Relaxed structures: RuAsP

One point defect at a time was put into RuAsP: As vacancy; As-on-Ru antisite. The perfect cell has 24 atoms. Its lattice was held, and the atoms relaxed.

RuAsP (Pmn21), relaxed in PBEsol (VASP):
{"group": "Pmn2_1", "cell": {"a": 2.912, "b": 6.03, "c": 5.265}, "sites": [["As", "2a", 0, 0.8789, 0.8377], ["P", "2a", 0, 0.6141, 0.1712], ["Ru", "2a", 0, 0.2639, 0.9911]]}

A neutral As vacancy in RuAsP (Pmn21), 24-atom cell, relaxed in PBEsol (VASP):
23
Lattice="-5.8249 0 -5.2653 5.8249 0 -5.2653 0 -6.0296 -5.2653" pbc="T T T"
As -2.916 -5.282 -11.389
As 0 -5.324 -11.382
As 2.913 -5.324 -11.382
Ru 0.02 -1.574 -10.588
P -2.881 -3.685 -9.646
P -0.011 -3.69 -9.616
P 2.923 -3.69 -9.616
As -1.596 -0.734 -8.767
As 1.456 -0.73 -8.75
Ru -4.369 -4.39 -7.95
Ru -1.451 -4.43 -7.947
Ru 1.456 -4.36 -7.934
Ru 4.364 -4.43 -7.947
P -1.467 -2.314 -7.009
P 1.456 -2.318 -6.984
P 4.379 -2.314 -7.009
P -4.369 -2.517 -6.76
As 0.004 -5.282 -6.124
Ru -0.071 -1.623 -5.395
Ru 2.984 -1.623 -5.395
Ru -2.933 -1.574 -5.323
P -0.032 -3.685 -4.381
As -1.317 -0.734 -3.502

A neutral As-on-Ru antisite in RuAsP (Pmn21), 24-atom cell, relaxed in PBEsol (VASP):
24
Lattice="-5.8249 0 -5.2653 5.8249 0 -5.2653 0 -6.0296 -5.2653" pbc="T T T"
As 0.086 -5.308 -11.364
As 2.826 -5.308 -11.364
As -2.9 -5.326 -11.35
Ru 0 -1.62 -10.565
P -2.665 -3.696 -9.698
P 0.016 -3.745 -9.609
P 2.896 -3.745 -9.609
As 1.456 -0.859 -8.736
As -1.46 -0.735 -8.717
As -4.369 -4.235 -8.29
Ru -1.357 -4.466 -7.901
Ru 4.269 -4.466 -7.901
Ru 1.456 -4.437 -7.891
P -1.432 -2.361 -6.985
P 4.344 -2.361 -6.985
P -4.369 -2.12 -7.004
P 1.456 -2.358 -6.929
As -0.012 -5.326 -6.085
Ru -2.912 -1.62 -5.3
Ru -0.033 -1.585 -5.295
Ru 2.945 -1.585 -5.295
P -0.248 -3.696 -4.433
As -1.453 -0.735 -3.452
As 1.456 -0.662 -3.526
